Relaxed structures: KHSe3

One point defect at a time was put into KHSe3: Se vacancy (4-fold site); F interstitial. The perfect cell has 30 atoms. Its lattice was held, and the atoms relaxed.

A neutral Se vacancy (4-fold site) in KHSe3 (P-1), 30-atom cell, relaxed in PBEsol:
29
Lattice="6.0394 -6.3727 0.1314 1.9015 6.856 6.1142 -5.4472 -5.698 6.3191" pbc="T T T"
Se 1.602 -1.712 0.538
Se 3.65 -3.765 1.727
Se 5.51 -4.967 2.888
H 2.757 0.529 2.885
H 2.362 -5.652 3.071
H 4.73 -6.168 3.333
Se 1.93 -0.651 3.318
Se 1.528 -6.812 3.554
Se 3.717 -1.999 4.476
Se 3.291 -8.183 4.691
Se -0.957 -3.845 5.698
Se 5.539 -3.822 5.729
K 2.846 1.935 5.918
K -4.187 -4.336 5.981
K 2.377 -4.458 6.187
K -0.037 -0.682 6.259
K -0.552 -6.999 6.425
K 6.35 -0.605 6.399
Se 3.243 -1.267 6.748
Se 2.785 -7.65 6.98
Se -1.279 -3.183 8.029
Se 5.13 -3.074 8.024
Se 0.981 2.011 8.909
Se 0.521 -4.543 9.036
H 0.213 0.767 9.198
H -0.317 -5.708 9.482
H -1.105 -0.535 10.051
Se -2.438 -0.909 10.596
Se 0.516 -3.254 11.873

A neutral F interstitial in KHSe3 (P-1), 30-atom cell, relaxed in PBEsol:
31
Lattice="6.0394 -6.3727 0.1314 1.9015 6.856 6.1142 -5.4472 -5.698 6.3191" pbc="T T T"
Se 2.098 -1.799 0.652
Se 3.635 -3.84 1.763
H 3.879 -6.816 2.549
Se 4.871 -5.758 2.906
H 2.112 -6.152 3.337
Se 1.665 -1.361 3.331
H 1.856 0.549 3.487
F 1.931 1.572 3.56
Se 1.23 -7.287 3.737
Se 3.771 -1.914 4.411
Se 3.091 -8.605 4.861
Se -0.911 -3.848 5.786
Se -0.186 2.601 5.758
K 2.56 -4.446 5.854
K 3.036 1.943 5.941
K 0.09 -0.615 6.003
K 6.686 -0.683 6.08
Se 3.362 -1.262 6.703
K -0.188 -6.93 6.782
Se -2.944 -1.124 6.928
K -3.937 -4.221 7.194
Se -0.759 3.242 7.944
Se -0.923 -2.838 8.024
Se 0.924 -4.229 8.96
Se 0.993 1.941 9.148
H -1.966 1.333 9.208
H 0.042 -5.334 9.453
Se -2.724 0.092 9.605
H 0.159 0.752 9.57
Se -0.896 -1.262 10.69
Se 0.812 -3.147 11.927
